Relaxed structures: Sc3InN4

One point defect at a time was put into Sc3InN4: N vacancy (site 1 of 4); Sc vacancy (site 2 of 3); In-on-Sc antisite (site 3 of 3). The perfect cell has 32 atoms. Its lattice was held, and the atoms relaxed.

Sc3InN4 (Cmmm), relaxed in r2SCAN:
{"group": "Cmmm", "cell": {"a": 6.415, "b": 12.856, "c": 4.543}, "sites": [["In", "4j", 0, 0.1246, 0.5], ["N", "4f", 0.25, 0.25, 0.5], ["N", "4h", 0.2375, 0.5, 0.5], ["N", "4i", 0, 0.1235, 0], ["N", "4i", 0, 0.3735, 0], ["Sc", "4e", 0.25, 0.25, 0], ["Sc", "4g", 0.2496, 0.5, 0], ["Sc", "4j", 0, 0.3746, 0.5]]}

Sc3InN4 (Cmmm), relaxed in PBEsol:
{"group": "Cmmm", "cell": {"a": 6.38, "b": 12.788, "c": 4.518}, "sites": [["In", "4j", 0, 0.1244, 0.5], ["N", "4f", 0.25, 0.25, 0.5], ["N", "4h", 0.2356, 0.5, 0.5], ["N", "4i", 0, 0.1232, 0], ["N", "4i", 0, 0.3733, 0], ["Sc", "4e", 0.25, 0.25, 0], ["Sc", "4g", 0.2494, 0.5, 0], ["Sc", "4j", 0, 0.3745, 0.5]]}

A neutral N vacancy (site 1 of 4) in Sc3InN4 (Cmmm), 32-atom cell, relaxed in r2SCAN:
31
Lattice="3.2076 -6.4282 0 6.4151 0 4.5432 -6.4151 0 4.5432" pbc="T T T"
Sc -0.027 -4.808 2.272
In 3.226 -4.834 2.272
N 1.61 -3.218 2.272
N 4.802 -3.202 2.272
Sc 3.136 -1.715 2.272
In 0.015 -1.623 2.272
N -1.662 -0.003 2.272
N 1.738 0 2.272
Sc -1.563 -0.001 4.419
N -3.207 -4.845 4.549
N 3.208 -4.845 4.537
N 6.44 -4.814 4.525
Sc -1.623 -3.204 4.514
N 0 -1.584 4.532
N 3.232 -1.614 4.529
Sc 1.672 -0.001 4.531
N 0.025 -4.814 4.562
Sc 1.585 -3.225 4.571
Sc 4.792 -3.204 4.573
N -3.183 -1.614 4.558
N 6.415 -1.584 4.554
Sc -4.743 -0.001 4.556
Sc 4.852 -0.001 4.668
In 3.157 -4.893 6.815
Sc -0.072 -4.695 6.815
N 1.569 -3.202 6.815
N 4.791 -3.236 6.815
Sc 3.177 -1.633 6.815
In -0.066 -1.495 6.815
N 1.721 -0.003 6.815
Sc 1.585 -3.225 9.059

A neutral N vacancy (site 1 of 4) in Sc3InN4 (Cmmm), 32-atom cell, relaxed in PBEsol:
31
Lattice="3.1899 -6.3939 0 6.3799 0 4.5178 -6.3799 0 4.5178" pbc="T T T"
Sc -0.027 -4.781 2.259
In 3.21 -4.813 2.259
N 1.602 -3.202 2.259
N 4.777 -3.185 2.259
Sc 3.121 -1.708 2.259
In 0.015 -1.612 2.259
N -1.669 -0.004 2.259
N 1.747 0 2.259
Sc -1.554 -0.001 4.393
N -3.19 -4.822 4.524
N 0.025 -4.786 4.536
N 3.19 -4.822 4.512
N 6.404 -4.786 4.5
Sc -1.615 -3.187 4.487
Sc 1.575 -3.207 4.545
Sc 4.765 -3.187 4.548
N -3.165 -1.608 4.532
N 0 -1.573 4.507
N 3.215 -1.608 4.503
N 6.38 -1.573 4.528
Sc -4.716 -0.001 4.53
Sc 1.664 -0.001 4.506
Sc 4.826 -0.001 4.643
In 3.132 -4.872 6.777
Sc -0.071 -4.668 6.777
N 1.558 -3.181 6.777
N 4.761 -3.222 6.777
Sc 3.158 -1.626 6.777
In -0.07 -1.481 6.777
N 1.723 -0.003 6.777
Sc 1.575 -3.207 9.008

A neutral Sc vacancy (site 2 of 3) in Sc3InN4 (Cmmm), 32-atom cell, spin-polarized, relaxed in r2SCAN:
31
Lattice="3.2076 -6.4282 0 6.4151 0 4.5432 -6.4151 0 4.5432" pbc="T T T"
Sc 1.621 -3.193 0.06
N 4.773 -6.314 2.272
Sc -0.036 -4.849 2.272
In 3.17 -4.723 2.272
N 1.465 -3.318 2.272
N -1.597 -3.228 2.272
In 0.044 -1.577 2.272
N -1.668 -0.003 2.272
N -3.208 -1.623 4.418
N 3.209 -4.81 4.524
N 6.417 -4.847 4.535
Sc 1.621 -3.193 4.483
Sc 4.793 -3.194 4.475
N 0 -1.602 4.536
N 6.415 -1.602 4.55
Sc 1.64 -0.027 4.487
Sc 4.778 -0.028 4.519
N -3.206 -4.81 4.563
N 0.002 -4.847 4.552
Sc -1.622 -3.194 4.612
Sc -4.775 -0.027 4.6
Sc -1.637 -0.028 4.567
N 3.207 -1.623 4.668
N 1.662 -6.325 6.815
Sc 0.045 -4.86 6.815
In 3.245 -4.787 6.815
N -1.471 -3.314 6.815
N 1.595 -3.208 6.815
In -0.047 -1.59 6.815
Sc 3.204 -1.625 6.815
N 1.645 -0.009 6.815

A neutral Sc vacancy (site 2 of 3) in Sc3InN4 (Cmmm), 32-atom cell, spin-polarized, relaxed in PBEsol (doubtful):
31
Lattice="3.1899 -6.3939 0 6.3799 0 4.5178 -6.3799 0 4.5178" pbc="T T T"
Sc 1.614 -3.18 0.058
N 4.758 -6.275 2.259
Sc -0.04 -4.824 2.259
In 3.162 -4.701 2.259
N 1.457 -3.304 2.259
N -1.584 -3.204 2.259
In 0.052 -1.561 2.259
N -1.678 -0.006 2.259
Sc 4.765 -3.179 4.447
N -3.19 -1.624 4.396
N -3.19 -4.787 4.535
N 0.002 -4.819 4.527
N 3.19 -4.787 4.501
N 6.382 -4.819 4.509
Sc 1.614 -3.18 4.46
N 0.001 -1.59 4.509
N 6.381 -1.59 4.527
Sc -1.625 -0.028 4.544
Sc 1.629 -0.027 4.451
Sc 4.755 -0.028 4.491
Sc -1.615 -3.179 4.588
N 3.19 -1.624 4.639
Sc -4.751 -0.027 4.585
N 1.638 -6.291 6.777
Sc 0.044 -4.84 6.777
In 3.222 -4.761 6.777
N -1.457 -3.292 6.777
N 1.582 -3.185 6.777
In -0.051 -1.578 6.777
Sc 3.183 -1.614 6.777
N 1.65 -0.005 6.777

A neutral In-on-Sc antisite (site 3 of 3) in Sc3InN4 (Cmmm), 32-atom cell, relaxed in r2SCAN:
{"group": "C2/m", "cell": {"a": 12.83, "b": 9.086, "c": 7.184, "beta": 116.52}, "sites": [["In", "2c", 0, 0, 0.5], ["In", "8j", 0.0627, 0.2511, 0.2479], ["N", "4f", 0.25, 0.25, 0.5], ["N", "4h", 0, 0.254, 0.5], ["N", "4i", 0.0616, 0.5, 0.247], ["N", "4i", 0.0633, 0, 0.2439], ["N", "4i", 0.1871, 0.5, 0.7465], ["N", "4i", 0.1936, 0, 0.7557], ["N", "8j", 0.1308, 0.249, 0.9981], ["Sc", "2d", 0, 0.5, 0.5], ["Sc", "4i", 0.1254, 0.5, 0.9997], ["Sc", "4i", 0.1258, 0, 0.0006], ["Sc", "4i", 0.2496, 0.5, 0.4996], ["Sc", "8j", 0.1876, 0.25, 0.7497]]}

A neutral In-on-Sc antisite (site 3 of 3) in Sc3InN4 (Cmmm), 32-atom cell, relaxed in PBEsol:
{"group": "C2/m", "cell": {"a": 12.76, "b": 9.036, "c": 7.145, "beta": 116.51}, "sites": [["In", "2c", 0, 0, 0.5], ["In", "8j", 0.0628, 0.2512, 0.2473], ["N", "4f", 0.25, 0.25, 0.5], ["N", "4h", 0, 0.2546, 0.5], ["N", "4i", 0.0615, 0.5, 0.2467], ["N", "4i", 0.0635, 0, 0.2431], ["N", "4i", 0.1871, 0.5, 0.7461], ["N", "4i", 0.1946, 0, 0.7566], ["N", "8j", 0.1317, 0.2488, 0.9978], ["Sc", "2d", 0, 0.5, 0.5], ["Sc", "4i", 0.1254, 0.5, 0.9995], ["Sc", "4i", 0.126, 0, 0.0007], ["Sc", "4i", 0.2496, 0.5, 0.4995], ["Sc", "8j", 0.1876, 0.25, 0.7495]]}
